Crystal record: Mg4Y6AlZn (P2/c)

Mg4Y6AlZn was derived from Mg2Y3In (P-3m1) by replacing In by Al, then making a 2 + 2 superlattice of Al and Zn (11-20) planes ({110} on the underlying cubic axes).

Method
r2SCAN: meta-GGA DFT (VASP), gave the structure
PBEsol: plane-wave DFT (VASP), relaxed for itself
SevenNet-l3i5: machine-learned potential, relaxed for itself

Computing times, on virtual CPUs of a shared Intel Xeon server
Method | k-points | One run
r2SCAN (VASP) | 5×4×3 | 4.7 min on 16 CPUs
PBEsol (VASP) | 5×4×3 | 2.8 min on 8 CPUs
MS1 (VASP) | 5×4×3 | 35 min on 16 CPUs
SevenNet-l3i5 | n/a | under 1 s on 1 CPU
One run is the wall time to compute the 24-atom cell from scratch, at fixed geometry with those k-points, plus any analysis of its bands, orbitals and charges, which differs between methods.

The density of states is a broadened average over interpolated bands, and can be 20% or more from the value at the Fermi level itself.

Properties
Method | Formation energy (eV/atom) | Volume per atom (Å³) | Bulk modulus (GPa) | Density of states within 0.4 eV of E_F (states/eV per atom)
r2SCAN | −0.230 | 25.89 | n/a | 0.83
PBEsol | −0.193 | 24.89 | n/a | 0.92
SevenNet-l3i5 | −0.207 | 25.78 | 47 | n/a

It has no band gap in r2SCAN, and the states at the Fermi level are mainly Y d.

Stability
At 0 K, SevenNet-l3i5 finds no imaginary vibration in a supercell of 48 atoms.

Structure
{"space_group": "P2/c (No. 13)", "abc_angstrom": [6.466, 10.53, 9.127], "angles": [90, 90, 90], "sites": [["Mg", "4g", 0.1507, 0.1263, 0.5853], ["Mg", "4g", 0.1538, 0.3759, 0.0813], ["Y", "2e", 0, 0.1257, 0.25], ["Y", "2e", 0, 0.6239, 0.25], ["Y", "4g", 0.6539, 0.1233, 0.5822], ["Y", "4g", 0.6548, 0.3733, 0.0847], ["Zn", "2f", 0.5, 0.1251, 0.25], ["Al", "2f", 0.5, 0.6252, 0.25]]}